Crystal record: Y2Cr2CSi2 (C2/m)

The starting structure is a calculated one from the Open Quantum Materials Database.

How was it computed?
We optimised the atoms and lattice with plane-wave r2SCAN in VASP, keeping the symmetry. For comparison we relaxed it with PBEsol (Quantum ESPRESSO) and the machine-learned potential PET-OMat-S.

Computing times, on virtual CPUs of a shared Intel Xeon server
Method | k-points | One run
r2SCAN (VASP) | 12×12×7 | not given
r2SCAN (GPAW) | 12×12×7 | 8.8 min on 8 CPUs
PBEsol (Quantum ESPRESSO) | 12×12×7 | not given
OFR2 (VASP) | 12×12×7 | not given
PET-OMat-S | n/a | under 1 s on 1 CPU
PBEsol+DMFT (w2dynamics) | 10×10×10 | not given
One run is the wall time to compute the 7-atom cell from scratch, at fixed geometry with those k-points, plus any analysis of its bands, orbitals and charges, which differs between methods. DMFT's k-points and times are for primitive cells, which can have fewer atoms, and one run covers its bands and all the iterations of its loop.

The properties listed below are for a state with no moment on Cr. The formation energy's elemental references include diamond-cubic C. The density of states is a broadened average over interpolated bands, and can be 20% or more from the value at the Fermi level itself.

Where are the atoms?
data_Y2Cr2CSi2
_symmetry_space_group_name_H-M 'C2/m'
_symmetry_Int_Tables_number 12
_cell_length_a 10.544
_cell_length_b 3.722
_cell_length_c 6.972
_cell_angle_alpha 90
_cell_angle_beta 125.58
_cell_angle_gamma 90
loop_
_atom_site_label
_atom_site_fract_x
_atom_site_fract_y
_atom_site_fract_z
C1 0 0 0
Si1 0.1405 0 0.6775
Cr1 0.2051 0 0.0731
Y1 0.5716 0 0.2929

What is known of its stability?
At 0 K, PET-OMat-S finds no imaginary vibration in a supercell of 56 atoms.

What does the calculation predict?
Property | Method and value
Formation energy (eV/atom) | r2SCAN gives −0.555, PBEsol gives −0.620, PET-OMat-S gives −0.583
Volume per atom (Å³) | r2SCAN gives 15.90, PBEsol gives 15.51, PET-OMat-S gives 16.00
Bulk modulus (GPa) | PET-OMat-S gives 124
Density of states at E_F (states/eV per atom) | r2SCAN gives 0.37, PBEsol gives 0.41

It has no band gap in r2SCAN, and the states at the Fermi level are mainly Cr d. Dynamical mean-field theory (PBEsol+DMFT in w2dynamics; U = 4.5 eV and J = 0.7 eV on Cr d) describes the paramagnet at 600 K. Such results depend on U and J. The paramagnet is a Fermi liquid. It has a mass enhancement of 1.3 and no large unscreened d moment.